In2GaN3 (Immm)

In2GaN3 was derived from Sc2GaN3 (Immm; itself made from ScN by substitution) by replacing Sc by In.

Quantum ESPRESSO relaxed the cell in PBEsol, with PseudoDojo 0.4.1 norm-conserving PBEsol pseudopotentials, cutoffs of 80 Ry for the orbitals and 320 Ry for the density, and Gaussian smearing of 0.02 eV. A copy was also relaxed with the machine-learned potential PET-OMat-S+D3(BJ).

Computing times, on virtual CPUs of a shared server
Method | k-points | One run
PBEsol (Quantum ESPRESSO) | 8×8×8 | 3.4 min on 4 CPUs
PET-OMat-S+D3(BJ) | n/a | under 1 s on 1 CPU
One run is the wall time to compute the 6-atom cell from scratch, at fixed geometry with those k-points, plus any analysis of its bands, orbitals and charges, which differs between methods.

A machine-learned potential finds that this structure, once disturbed, distorts and gains at least 329 meV per atom.

The crystal is orthorhombic, Immm (No. 71), with a = 3.179 Å, b = 4.554 Å, c = 9.603 Å. Its sites are N 2d (0, 1/2, 0), 4j (1/2, 0, 0.153); In 4i (0, 0, 0.335); Ga 2a (0, 0, 0). In has 6 N at 2.25 to 2.36 Å; Ga has 6 N at 2.16 to 2.28 Å.

Property | Method and value
Band gap (eV) | PBEsol gives 0.32
Formation energy (eV/atom) | PBEsol gives 0.090, PET-OMat-S+D3(BJ) gives 0.067
Volume per atom (Å³) | PBEsol gives 11.59, PET-OMat-S+D3(BJ) gives 11.74
Bulk modulus (GPa) | PBEsol gives 188, PET-OMat-S+D3(BJ) gives 179
Harmonic-mean electron mass (m_e) | PBEsol gives 0.087
Harmonic-mean hole mass (m_e) | PBEsol gives 0.64
Shear modulus (GPa) | PBEsol gives 110, PET-OMat-S+D3(BJ) gives 105
Debye temperature from elasticity (K) | PBEsol gives 536, PET-OMat-S+D3(BJ) gives 525

In PBEsol the gap is indirect; the valence edge is mainly N p; the conduction edge is mainly N s, In s and Ga s.

At 0 K, PBEsol finds it unstable, with imaginary vibration at the zone centre (down to 157i cm⁻¹). In PBEsol it is unstable against its elements.